Crystal record: Sn3Ge7 (Cm)

The starting structure is that of Ge (Fd-3m), with 3/10 of the Ge replaced by Sn in one ordered arrangement.

How was it computed?
We optimised the atoms and lattice with plane-wave PBE in GPAW, keeping the symmetry. For comparison we relaxed it with the machine-learned potential SevenNet-l3i5.

Computing times, on virtual CPUs of a shared server
Method | k-points | One run
PBE (GPAW) | 7×7×7 | 5 min on 8 CPUs
SevenNet-l3i5 | n/a | under 1 s on 1 CPU
One run is the wall time to compute the 10-atom cell from scratch, at fixed geometry with those k-points, plus any analysis of its bands, orbitals and charges, which differs between methods.

The density of states is a broadened average over interpolated bands, and can be 20% or more from the value at the Fermi level itself.

Where are the atoms?
Monoclinic, Cm (No. 8), with a = 14.096 Å, b = 4.250 Å, c = 10.490 Å, β = 119.2°
Ge 2a (0.6035, 0, 0.4193), 2a (0.2011, 0, 0.5538), 2a (0.1867, 0, 0.7835), 2a (0.8160, 0, 0.2191), 2a (0.4068, 0, 0.3588), 2a (0.3940, 0, 0.5907), 2a (0.9918, 0, 0.7242)
Sn 2a (0.9998, 0, 0.9835), 2a (0.6127, 0, 0.1709), 2a (0.7876, 0, 0.9462)

What does the calculation predict?
Formation energy (eV/atom): PBE gives 0.047, SevenNet-l3i5 gives 0.025
Bulk modulus (GPa): SevenNet-l3i5 gives 54
Density of states within 0.4 eV of E_F (states/eV per atom): PBE gives 0.11

What is known of its stability?
At 0 K, SevenNet-l3i5 finds no imaginary vibration in a supercell of 80 atoms. In PBE it is unstable against its elements.